Relaxed structures: Ti2Mo2N3

Films of Ti2Mo2N3 with (100) faces were cut to different thicknesses. Each has the bulk's composition, and bare surfaces. Indices refer to the conventional cell of the ordered crystal (I4/mmm). The in-plane lattice was held at the bulk's, and all atoms relaxed.

The (100) surface of Ti2Mo2N3 (I4/mmm), 4.2 Å film, relaxed in r2SCAN:
14
Lattice="8.358 0 0 0 4.2299 0 0 0 15.1017" pbc="T T F"
N 4.179 2.115 6.343
N 2.052 0 6.371
N 6.306 0 6.371
Mo 4.179 0 6.625
Ti 2.15 2.115 6.606
Ti 6.208 2.115 6.606
Mo 0 0 6.713
Mo 4.179 2.115 8.389
Ti 2.029 0 8.496
Ti 6.329 0 8.496
Mo 0 2.115 8.476
N 2.127 2.115 8.731
N 6.231 2.115 8.731
N 0 0 8.758

The (100) surface of Ti2Mo2N3 (I4/mmm), 4.2 Å film, relaxed in PBEsol:
14
Lattice="8.3037 0 0 0 4.2033 0 0 0 15.1017" pbc="T T F"
N 2.039 0 6.38
N 6.265 0 6.38
N 4.152 2.102 6.371
Mo 4.152 0 6.609
Ti 2.132 2.102 6.608
Ti 6.172 2.102 6.608
Mo 0 0 6.707
Mo 4.152 2.102 8.395
Ti 2.02 0 8.494
Ti 6.283 0 8.494
Mo 0 2.102 8.493
N 0 0 8.731
N 2.113 2.102 8.722
N 6.19 2.102 8.722

The (100) surface of Ti2Mo2N3 (I4/mmm), 6.3 Å film, relaxed in r2SCAN:
21
Lattice="8.358 0 0 0 4.2299 0 0 0 17.2033" pbc="T T F"
N 2.046 0 6.39
N 6.312 0 6.39
N 4.179 2.115 6.4
Mo 4.179 0 6.548
Mo 0 0 6.627
Ti 2.172 2.115 6.608
Ti 6.186 2.115 6.608
N 0 0 8.602
Ti 2.159 0 8.602
Ti 6.199 0 8.602
Mo 0 2.115 8.602
N 2.087 2.115 8.602
Mo 4.179 2.115 8.602
N 6.271 2.115 8.602
Mo 0 0 10.576
Ti 2.172 2.115 10.596
Ti 6.186 2.115 10.596
Mo 4.179 0 10.655
N 2.046 0 10.814
N 6.312 0 10.814
N 4.179 2.115 10.803

The (100) surface of Ti2Mo2N3 (I4/mmm), 6.3 Å film, relaxed in PBEsol:
21
Lattice="8.3037 0 0 0 4.2033 0 0 0 17.2033" pbc="T T F"
N 2.036 0 6.398
N 6.267 0 6.398
N 4.152 2.102 6.421
Mo 4.152 0 6.549
Mo 0 0 6.637
Ti 2.158 2.102 6.617
Ti 6.146 2.102 6.617
N 0 0 8.602
Ti 2.119 0 8.602
Ti 6.184 0 8.602
Mo 0 2.102 8.602
N 2.078 2.102 8.602
Mo 4.152 2.102 8.602
N 6.226 2.102 8.602
Mo 0 0 10.567
Ti 2.158 2.102 10.586
Ti 6.146 2.102 10.586
Mo 4.152 0 10.654
N 2.036 0 10.805
N 6.267 0 10.805
N 4.152 2.102 10.783

The (100) surface of Ti2Mo2N3 (I4/mmm), 8.4 Å film, relaxed in r2SCAN:
28
Lattice="8.358 0 0 0 4.2299 0 0 0 19.305" pbc="T T F"
N 2.05 0 6.388
N 6.308 0 6.388
N 4.179 2.115 6.378
Mo 0 0 6.625
Mo 4.179 0 6.564
Ti 2.167 2.115 6.589
Ti 6.191 2.115 6.589
Mo 0 2.115 8.499
Mo 4.179 2.115 8.532
N 0 0 8.607
Ti 2.12 0 8.617
Ti 6.238 0 8.617
N 2.082 2.115 8.586
N 6.276 2.115 8.586
N 2.097 0 10.719
N 6.261 0 10.719
Ti 2.059 2.115 10.688
N 4.179 2.115 10.698
Ti 6.299 2.115 10.688
Mo 0 0 10.773
Mo 4.179 0 10.806
Ti 2.012 0 12.716
Ti 6.346 0 12.716
Mo 0 2.115 12.741
Mo 4.179 2.115 12.68
N 0 0 12.927
N 2.129 2.115 12.917
N 6.229 2.115 12.917

The (100) surface of Ti2Mo2N3 (I4/mmm), 8.4 Å film, relaxed in PBEsol:
28
Lattice="8.3037 0 0 0 4.2033 0 0 0 19.305" pbc="T T F"
N 2.04 0 6.398
N 6.264 0 6.398
N 4.152 2.102 6.409
Mo 0 0 6.645
Mo 4.152 0 6.573
Ti 2.153 2.102 6.606
Ti 6.151 2.102 6.606
Mo 0 2.102 8.517
Mo 4.152 2.102 8.543
N 0 0 8.616
Ti 2.086 0 8.624
Ti 6.218 0 8.624
N 2.072 2.102 8.596
N 6.232 2.102 8.596
N 2.08 0 10.709
N 6.224 0 10.709
Ti 2.066 2.102 10.681
N 4.152 2.102 10.689
Ti 6.238 2.102 10.681
Mo 0 0 10.762
Mo 4.152 0 10.788
Ti 1.999 0 12.699
Ti 6.305 0 12.699
Mo 0 2.102 12.732
Mo 4.152 2.102 12.66
N 0 0 12.896
N 2.112 2.102 12.907
N 6.191 2.102 12.907

The (100) surface of Ti2Mo2N3 (I4/mmm), 10.5 Å film, relaxed in r2SCAN:
35
Lattice="8.358 0 0 0 4.2299 0 0 0 21.4067" pbc="T T F"
N 2.052 0 6.37
N 6.306 0 6.37
N 4.179 2.115 6.363
Mo 4.179 0 6.55
Mo 0 0 6.629
Ti 2.174 2.115 6.586
Ti 6.184 2.115 6.586
Mo 4.179 2.115 8.536
N 0 0 8.601
Ti 2.104 0 8.589
Ti 6.254 0 8.589
Mo 0 2.115 8.562
N 2.087 2.115 8.587
N 6.271 2.115 8.587
Mo 0 0 10.703
N 2.092 0 10.703
Mo 4.179 0 10.703
N 6.266 0 10.703
Ti 2.093 2.115 10.703
N 4.179 2.115 10.703
Ti 6.265 2.115 10.703
N 0 0 12.806
Ti 2.104 0 12.818
Ti 6.254 0 12.818
Mo 0 2.115 12.844
N 2.087 2.115 12.82
N 6.271 2.115 12.82
Mo 4.179 2.115 12.871
Mo 0 0 14.778
Ti 2.174 2.115 14.821
Ti 6.184 2.115 14.821
Mo 4.179 0 14.857
N 2.052 0 15.037
N 6.306 0 15.037
N 4.179 2.115 15.044

The (100) surface of Ti2Mo2N3 (I4/mmm), 10.5 Å film, relaxed in PBEsol:
35
Lattice="8.3037 0 0 0 4.2033 0 0 0 21.4067" pbc="T T F"
N 2.042 0 6.386
N 6.262 0 6.386
N 4.152 2.102 6.404
Mo 4.152 0 6.567
Ti 2.158 2.102 6.61
Ti 6.146 2.102 6.61
Mo 0 0 6.652
N 0 0 8.615
Ti 2.075 0 8.601
Ti 6.229 0 8.601
Mo 0 2.102 8.591
N 2.076 2.102 8.601
Mo 4.152 2.102 8.558
N 6.228 2.102 8.601
Mo 0 0 10.703
N 2.078 0 10.703
Mo 4.152 0 10.703
N 6.226 0 10.703
Ti 2.094 2.102 10.703
N 4.152 2.102 10.703
Ti 6.21 2.102 10.703
N 0 0 12.792
Ti 2.075 0 12.806
Ti 6.229 0 12.806
Mo 0 2.102 12.816
N 2.076 2.102 12.806
Mo 4.152 2.102 12.848
N 6.228 2.102 12.806
Mo 0 0 14.754
Mo 4.152 0 14.84
Ti 2.158 2.102 14.797
Ti 6.146 2.102 14.797
N 2.042 0 15.02
N 6.262 0 15.02
N 4.152 2.102 15.003
